Relaxed structures: Pb5SeTe4

Films of Pb5SeTe4 with (100) faces were cut to different thicknesses. Each has the bulk's composition, and bare surfaces. Indices refer to the conventional cell of the ordered crystal (C2/m). On the cubic axes of the simpler crystal in which Se and Te aren't told apart, (100) is of the type {211}. The in-plane lattice was held at the bulk's, and all atoms relaxed.

The (100) surface of Pb5SeTe4 (C2/m), 6.6 Å film, relaxed in PBE (VASP):
10
Lattice="11.2505 0 0 0 4.595 0 0 0 18.2004" pbc="T T F"
Te 5.472 2.298 6.448
Pb 11.06 2.298 6.946
Pb 7.135 0 7.57
Te 1.721 0 7.748
Pb 3.748 2.298 9.1
Se 9.373 2.298 9.1
Te 5.776 0 10.452
Pb 0.361 0 10.63
Pb 7.686 2.298 11.254
Te 2.024 2.298 11.753

The (100) surface of Pb5SeTe4 (C2/m), 13.2 Å film, relaxed in PBE (VASP):
20
Lattice="11.2505 0 0 0 4.595 0 0 0 24.8168" pbc="T T F"
Te 5.661 2.298 6.369
Pb 11.019 2.298 6.875
Te 1.651 0 7.57
Pb 7.217 0 7.662
Pb 3.918 2.298 8.898
Se 9.412 2.298 9.229
Pb 11.063 0 10.337
Te 5.59 0 10.362
Te 1.881 2.298 11.684
Pb 7.687 2.298 11.82
Pb 3.557 0 12.997
Te 9.363 0 13.133
Pb 0.182 2.298 14.48
Te 5.654 2.298 14.454
Se 1.832 0 15.588
Pb 7.326 0 15.919
Pb 4.028 2.298 17.155
Te 9.593 2.298 17.246
Pb 0.226 0 17.942
Te 5.583 0 18.447

The (100) surface of Pb5SeTe4 (C2/m), 19.8 Å film, relaxed in PBE (VASP):
30
Lattice="11.2505 0 0 0 4.595 0 0 0 31.4331" pbc="T T F"
Te 5.651 2.298 6.4
Pb 11.036 2.298 6.866
Te 1.703 0 7.537
Pb 7.221 0 7.694
Pb 3.891 2.298 8.902
Se 9.454 2.298 9.206
Pb 11.142 0 10.29
Te 5.589 0 10.383
Te 1.861 2.298 11.718
Pb 7.582 2.298 11.795
Pb 3.592 0 13.116
Te 9.435 0 13.104
Te 5.639 2.298 14.329
Pb 0.142 2.298 14.42
Se 1.871 0 15.717
Pb 7.496 0 15.717
Pb 3.6 2.298 17.013
Te 9.354 2.298 17.104
Pb 0.15 0 18.317
Te 5.557 0 18.329
Pb 7.411 2.298 19.638
Te 1.882 2.298 19.715
Pb 3.851 0 21.143
Te 9.403 0 21.05
Se 5.539 2.298 22.227
Pb 11.102 2.298 22.531
Pb 7.771 0 23.739
Te 2.039 0 23.896
Pb 3.957 2.298 24.567
Te 9.342 2.298 25.033
